Relaxed structures: Au2AgZn

Films of Au2AgZn with (11-20) faces were cut to different thicknesses. Each has the bulk's composition, and bare surfaces. The in-plane lattice was held at the bulk's, and all atoms relaxed.

Au2AgZn (R-3m), relaxed in PBEsol:
{"group": "R-3m", "cell": {"a": 2.905, "c": 26.67}, "sites": [["Ag", "3a", 0, 0, 0], ["Au", "6c", 0, 0, 0.2452], ["Zn", "3b", 0, 0, 0.5]]}

The (11-20) surface of Au2AgZn (R-3m), 4.3 Å film, relaxed in r2SCAN:
12
Lattice="9.0901 -0.0463 0 -0.9252 5.007 0 0 0 15.882" pbc="T T F"
Zn 4.545 -0.023 6.481
Au 2.233 1.172 6.515
Ag -0.463 2.504 6.533
Au 5.931 3.789 6.515
Ag 0 0 7.941
Au 6.426 1.298 7.941
Zn 4.082 2.48 7.941
Au 1.739 3.663 7.941
Ag -0.463 2.504 9.349
Zn 4.545 -0.023 9.401
Au 2.233 1.172 9.367
Au 5.931 3.789 9.367

The (11-20) surface of Au2AgZn (R-3m), 4.3 Å film, relaxed in PBEsol:
12
Lattice="9.0468 -0.0337 0 -0.9142 4.9472 0 0 0 15.882" pbc="T T F"
Zn 4.523 -0.017 6.52
Au 2.187 1.164 6.541
Ag -0.457 2.474 6.549
Au 5.945 3.749 6.541
Ag 0 0 7.941
Au 6.416 1.28 7.941
Zn 4.066 2.457 7.941
Au 1.716 3.633 7.941
Au 2.187 1.164 9.341
Ag -0.457 2.474 9.333
Au 5.945 3.749 9.341
Zn 4.523 -0.017 9.362

The (11-20) surface of Au2AgZn (R-3m), 5.8 Å film, relaxed in r2SCAN:
16
Lattice="9.0901 -0.0463 0 -0.9252 5.007 0 0 0 17.323" pbc="T T F"
Zn 4.545 -0.023 6.499
Ag -0.463 2.504 6.527
Au 2.185 1.163 6.659
Au 5.98 3.798 6.659
Au 6.405 1.282 7.687
Au 1.76 3.678 7.687
Ag 0 0 7.936
Zn 4.082 2.48 7.871
Ag -0.463 2.504 9.387
Zn 4.545 -0.023 9.452
Au 2.222 1.175 9.636
Au 5.942 3.786 9.636
Au 6.443 1.294 10.664
Au 1.722 3.667 10.664
Ag 0 0 10.796
Zn 4.082 2.48 10.824

The (11-20) surface of Au2AgZn (R-3m), 5.8 Å film, relaxed in PBEsol:
16
Lattice="9.0468 -0.0337 0 -0.9142 4.9472 0 0 0 17.323" pbc="T T F"
Zn 4.523 -0.017 6.537
Ag -0.457 2.474 6.556
Au 2.163 1.172 6.671
Au 5.969 3.742 6.671
Au 6.404 1.26 7.739
Au 1.729 3.654 7.739
Ag 0 0 7.937
Zn 4.066 2.457 7.886
Zn 4.523 -0.017 9.437
Ag -0.457 2.474 9.386
Au 2.186 1.18 9.584
Au 5.947 3.733 9.584
Au 6.426 1.268 10.652
Au 1.706 3.645 10.652
Ag 0 0 10.767
Zn 4.066 2.457 10.786

The (11-20) surface of Au2AgZn (R-3m), 7.2 Å film, relaxed in r2SCAN:
20
Lattice="9.0901 -0.0463 0 -0.9252 5.007 0 0 0 18.764" pbc="T T F"
Zn 4.545 -0.023 6.479
Au 2.186 1.164 6.532
Ag -0.463 2.504 6.536
Au 5.979 3.797 6.532
Zn 4.082 2.48 7.741
Au 6.411 1.258 7.786
Au 1.754 3.702 7.786
Ag 0 0 7.905
Zn 4.545 -0.023 9.382
Au 2.241 1.259 9.382
Ag -0.463 2.504 9.382
Au 5.924 3.702 9.382
Ag 0 0 10.859
Au 6.411 1.258 10.978
Zn 4.082 2.48 11.023
Au 1.754 3.702 10.978
Au 2.186 1.164 12.232
Ag -0.463 2.504 12.228
Au 5.979 3.797 12.232
Zn 4.545 -0.023 12.285

The (11-20) surface of Au2AgZn (R-3m), 7.2 Å film, relaxed in PBEsol:
20
Lattice="9.0468 -0.0337 0 -0.9142 4.9472 0 0 0 18.764" pbc="T T F"
Zn 4.523 -0.017 6.535
Au 2.158 1.177 6.577
Ag -0.457 2.474 6.564
Au 5.974 3.737 6.577
Au 6.409 1.24 7.828
Zn 4.066 2.457 7.8
Au 1.724 3.673 7.828
Ag 0 0 7.919
Zn 4.523 -0.017 9.382
Au 2.196 1.235 9.382
Ag -0.457 2.474 9.382
Au 5.936 3.679 9.382
Ag 0 0 10.845
Au 6.409 1.24 10.936
Au 1.724 3.673 10.936
Zn 4.066 2.457 10.964
Zn 4.523 -0.017 12.229
Au 2.158 1.177 12.187
Ag -0.457 2.474 12.2
Au 5.974 3.737 12.187

The (11-20) surface of Au2AgZn (R-3m), 8.6 Å film, relaxed in r2SCAN:
24
Lattice="9.0901 -0.0463 0 -0.9252 5.007 0 0 0 20.205" pbc="T T F"
Zn 4.545 -0.023 6.511
Ag -0.463 2.504 6.497
Au 2.199 1.198 6.595
Au 5.966 3.763 6.595
Au 6.431 1.25 7.735
Au 1.734 3.71 7.735
Ag 0 0 7.899
Zn 4.082 2.48 7.877
Zn 4.545 -0.023 9.365
Ag -0.463 2.504 9.354
Au 2.182 1.242 9.488
Au 5.983 3.719 9.488
Au 6.446 1.216 10.717
Au 1.719 3.745 10.717
Zn 4.082 2.48 10.84
Ag 0 0 10.85
Zn 4.545 -0.023 12.328
Ag -0.463 2.504 12.306
Au 2.197 1.207 12.47
Au 5.968 3.754 12.47
Au 6.428 1.259 13.61
Au 1.737 3.702 13.61
Ag 0 0 13.708
Zn 4.082 2.48 13.694

The (11-20) surface of Au2AgZn (R-3m), 8.6 Å film, relaxed in PBEsol:
24
Lattice="9.0468 -0.0337 0 -0.9142 4.9472 0 0 0 20.205" pbc="T T F"
Ag -0.457 2.474 6.545
Zn 4.523 -0.017 6.566
Au 2.167 1.202 6.638
Au 5.966 3.711 6.638
Au 6.422 1.231 7.795
Au 1.711 3.683 7.795
Ag 0 0 7.923
Zn 4.066 2.457 7.894
Zn 4.523 -0.017 9.384
Ag -0.457 2.474 9.368
Au 2.157 1.227 9.483
Au 5.976 3.687 9.483
Au 6.433 1.213 10.722
Au 1.7 3.701 10.722
Ag 0 0 10.837
Zn 4.066 2.457 10.82
Zn 4.523 -0.017 12.311
Ag -0.457 2.474 12.282
Au 2.168 1.209 12.41
Au 5.965 3.704 12.41
Au 6.423 1.238 13.567
Zn 4.066 2.457 13.639
Au 1.71 3.676 13.567
Ag 0 0 13.66
